Relaxed structures: Nb4AsP3

Biaxial strain was applied to Nb4AsP3 in the (001) plane. Positive strain is tensile. Indices refer to the conventional cell of the ordered crystal (C2). On the tetragonal axes of the simpler crystal in which P and As aren't told apart, (001) is of the type {110}. The atoms and the rest of the lattice relaxed, so that the only stress is the imposed one.

Nb4AsP3 (C2), -0.8% biaxial strain in the (001) plane, relaxed in PBEsol (GPAW):
{"group": "C2", "cell": {"a": 4.7, "b": 11.266, "c": 4.753, "beta": 90.42}, "sites": [["As", "2b", 0, 0.9164, 0.5], ["Nb", "2a", 0, 0.0017, 0], ["Nb", "2b", 0, 0.5016, 0.5], ["Nb", "4c", 0.2447, 0.2476, 0.7552], ["P", "2a", 0, 0.4187, 0], ["P", "4c", 0.2479, 0.6679, 0.7481]]}

Nb4AsP3 (C2), +0.8% biaxial strain in the (001) plane, relaxed in PBEsol (GPAW):
{"group": "C2", "cell": {"a": 4.775, "b": 11.448, "c": 4.722, "beta": 90.39}, "sites": [["As", "2b", 0, 0.9161, 0.5], ["Nb", "2a", 0, 0.0023, 0], ["Nb", "2b", 0, 0.5018, 0.5], ["Nb", "4c", 0.2447, 0.2479, 0.7551], ["P", "2a", 0, 0.4184, 0], ["P", "4c", 0.2481, 0.6676, 0.7479]]}

Nb4AsP3 (C2), +1.6% biaxial strain in the (001) plane, relaxed in PBEsol (GPAW):
{"group": "C2", "cell": {"a": 4.813, "b": 11.539, "c": 4.707, "beta": 90.37}, "sites": [["As", "2b", 0, 0.9159, 0.5], ["Nb", "2a", 0, 0.0027, 0], ["Nb", "2b", 0, 0.5019, 0.5], ["Nb", "4c", 0.2446, 0.248, 0.755], ["P", "2a", 0, 0.4183, 0], ["P", "4c", 0.2483, 0.6673, 0.7478]]}

Nb4AsP3 (C2), +1.6% biaxial strain in the (001) plane, other dimensions held, relaxed in PBEsol (GPAW):
{"group": "C2", "cell": {"a": 4.813, "b": 11.539, "c": 4.738, "beta": 90.41}, "sites": [["As", "2b", 0, 0.9161, 0.5], ["Nb", "2a", 0, 0.0025, 0], ["Nb", "2b", 0, 0.5019, 0.5], ["Nb", "4c", 0.2446, 0.2479, 0.7551], ["P", "2a", 0, 0.4183, 0], ["P", "4c", 0.2483, 0.6674, 0.7479]]}
